Computed properties of Cu2FeAlO4 (P312)

Cu2FeAlO4 was derived from Cu2FeAlO4 (P-3m1) by rearranging the Al and Fe atoms into a pattern of space group P312.

How was it computed?
Structure relaxed by r2SCAN in the program VASP. Also run on that structure: the hybrid HSE06 (VASP) and GAM (VASP). Relaxed separately: the machine-learned potential MACE-MPA-0.

Computing times, on virtual CPUs of a shared Intel Xeon server
Method | k-points | One run
r2SCAN (VASP) | 8×8×3 | not given
r2SCAN (GPAW) | 8×8×3 | 23 min on 8 CPUs
GAM (VASP) | 8×8×3 | not given
HSE06 (VASP) | 5×5×2 | not given
MACE-MPA-0 | n/a | under 1 s on 1 CPU
PBEsol+DMFT (w2dynamics) | 8×8×4 | not given
One run is the wall time to compute the 24-atom cell from scratch, at fixed geometry with those k-points, plus any analysis of its bands, orbitals and charges, which differs between methods. DMFT's k-points and times are for primitive cells, which can have fewer atoms, and one run covers its bands and all the iterations of its loop.

GAM is a nonseparable gradient functional of the Minnesota family, made for molecules, including those with transition metals. GAM typically makes a semiconductor's gap 0.7 eV too narrow. The spins were started parallel, and another order may lie lower.

Where are the atoms?
data_Cu2FeAlO4
_symmetry_space_group_name_H-M 'P312'
_symmetry_Int_Tables_number 149
_cell_length_a 5.088
_cell_length_b 5.088
_cell_length_c 11.362
_cell_angle_alpha 90
_cell_angle_beta 90
_cell_angle_gamma 120
loop_
_atom_site_label
_atom_site_fract_x
_atom_site_fract_y
_atom_site_fract_z
O1 0.315 0.0002 0.0898
O2 0.0181 0.3335 0.4141
Al1 0 0 0.5
Al2 0.3333 0.6667 0.5
Fe1 0.6667 0.3333 0.5
Al3 0 0 0
Fe2 0.3333 0.6667 0
Fe3 0.6667 0.3333 0
Cu1 0.0074 0.3265 0.2513

What does the calculation predict?
Property | Method and value
Band gap (eV) | r2SCAN gives 0.35, HSE06 gives 1.53, GAM gives 0.18
Formation energy (eV/atom) | r2SCAN gives −1.775
Spin moment per atom (μB) | r2SCAN gives 0.63, HSE06 gives 0.62, GAM gives 0.62
Volume per atom (Å³) | r2SCAN gives 10.61, MACE-MPA-0 gives 11.24
Bulk modulus (GPa) | MACE-MPA-0 gives 119

In r2SCAN the valence edge is mainly Cu d; the conduction edge is mainly Fe d. Dynamical mean-field theory (PBEsol+DMFT in w2dynamics; U = 7.2 eV and J = 0.82 eV on Fe d; a static U of 8 eV on O p) describes the paramagnet at 600 K. Such results depend on U and J, and a gap is typically 0.6 eV off. The paramagnet is an insulator, whose states are 6% Fe d just below the gap and 5% just above. It has a gap of about 2.6 eV and unscreened d moments of up to 4.8 μB.

What is known of its stability?
At 0 K, MACE-MPA-0 finds no imaginary vibration at the zone centre.